Crystal record: FeO2Cl (C2/m)

FeO2Cl was built from FeO2I (R-3m) by replacing I by Cl.

We optimised the atoms and lattice with plane-wave r2SCAN in VASP, keeping the symmetry. We then ran the hybrid HSE06 (VASP) and optPBE-vdW (VASP) on the result. For comparison we relaxed it with PBEsol (VASP).

Computing times, on virtual CPUs of a shared AMD EPYC server
Method | k-points | One run
r2SCAN (VASP) | 11×6×11 | not given
r2SCAN (GPAW) | 11×6×11 | 52 min on 8 CPUs
PBEsol (VASP) | 11×6×11 | not given
optPBE-vdW (VASP) | 11×6×11 | not given
HSE06 (VASP) | 6×3×6 | not given
PBEsol+DMFT (w2dynamics) | 12×6×12 | not given
One run is the wall time to compute the 8-atom cell from scratch, at fixed geometry with those k-points, plus any analysis of its bands, orbitals and charges, which differs between methods. DMFT's k-points and times are for primitive cells, which can have fewer atoms, and one run covers its bands and all the iterations of its loop.

The cell's proportions changed by 50% as it relaxed. A machine-learned potential finds that this structure, once disturbed, distorts and gains at least 5 meV per atom. optPBE-vdW is a nonlocal van der Waals functional whose exchange was fitted to molecular dimers. optPBE-vdW typically makes a semiconductor's gap 1.0 eV too narrow. The density of states is a broadened average over interpolated bands, and can be 20% or more from the value at the Fermi level itself. Bulk FeO2Cl was computed with one antiparallel order, which can lower its symmetry. At its relaxed geometry under PBEsol, the parallel order ends about 180 meV per magnetic atom higher, and no other order was tried.

Property | r2SCAN | HSE06 | PBEsol | optPBE-vdW
Band gap (eV) | 0.14 | 1.55 | 0.00 | 0.00
Formation energy (eV/atom) | −0.836 | n/a | n/a | n/a
Spin moment per atom (μB) | 0.00 | 0.00 | 0.09 | 0.06
Volume per atom (Å³) | 12.89 | n/a | n/a | n/a
Density of states within 0.4 eV of E_F (states/eV per atom) | n/a | n/a | 0.63 | 0.59

The machine-learned potential MACE-MPA-0 has no result, as it relaxes the parent to another structure. Dynamical mean-field theory (PBEsol+DMFT in w2dynamics; U = 7.2 eV and J = 0.82 eV on Fe d; a static U of 4 eV on Cl p and 8 eV on O p) describes the paramagnet at 600 K. Such results depend on U and J, and a gap is typically 0.6 eV off. The paramagnet is an insulator, whose states are 36% Fe d just below the gap and 36% just above. It has a gap of about 3.0 eV and unscreened d moments of up to 4.8 μB.

The crystal is monoclinic, C2/m (No. 12), with a = 12.588 Å, b = 3.113 Å, c = 5.527 Å, β = 107.7°. Its sites are O 4i (0.5944, 0, 0.218), 4i (0.0646, 0, 0.729); Fe 2a (0, 0, 0), 2d (0, 1/2, 1/2); Cl 4i (0.7323, 0, 0.237).